Relaxed structures: Sc2InAl2N5

In Sc2InAl2N5, every In atom was replaced by Ga or Y. Each began in the structure of Sc2InAl2N5, and the atoms and the lattice relaxed within its symmetry.

Sc2InAl2N5 (R-3m), relaxed in r2SCAN:
{"group": "R-3m", "cell": {"a": 3.082, "c": 37.839}, "sites": [["Al", "6c", 0, 0, 0.4006], ["In", "3a", 0, 0, 0], ["N", "3b", 0, 0, 0.5], ["N", "6c", 0, 0, 0.097], ["N", "6c", 0, 0, 0.2953], ["Sc", "6c", 0, 0, 0.2015]]}

Sc2GaAl2N5 (R-3m), relaxed in r2SCAN:
{"group": "R-3m", "cell": {"a": 3.021, "c": 36.943}, "sites": [["Al", "6c", 0, 0, 0.3976], ["Ga", "3a", 0, 0, 0], ["N", "3b", 0, 0, 0.5], ["N", "6c", 0, 0, 0.0947], ["N", "6c", 0, 0, 0.3], ["Sc", "6c", 0, 0, 0.2026]]}

Sc2YAl2N5 (R-3m), relaxed in r2SCAN:
{"group": "R-3m", "cell": {"a": 3.132, "c": 37.999}, "sites": [["Al", "6c", 0, 0, 0.4016], ["N", "3b", 0, 0, 0.5], ["N", "6c", 0, 0, 0.0979], ["N", "6c", 0, 0, 0.2944], ["Sc", "6c", 0, 0, 0.2011], ["Y", "3a", 0, 0, 0]]}

Sc2GaAl2N5 (R-3m), held on the lattice of Sc2InAl2N5, relaxed in r2SCAN:
{"group": "R-3m", "cell": {"a": 3.082, "c": 37.839}, "sites": [["Al", "6c", 0, 0, 0.3977], ["Ga", "3a", 0, 0, 0], ["N", "3b", 0, 0, 0.5], ["N", "6c", 0, 0, 0.095], ["N", "6c", 0, 0, 0.2999], ["Sc", "6c", 0, 0, 0.2025]]}
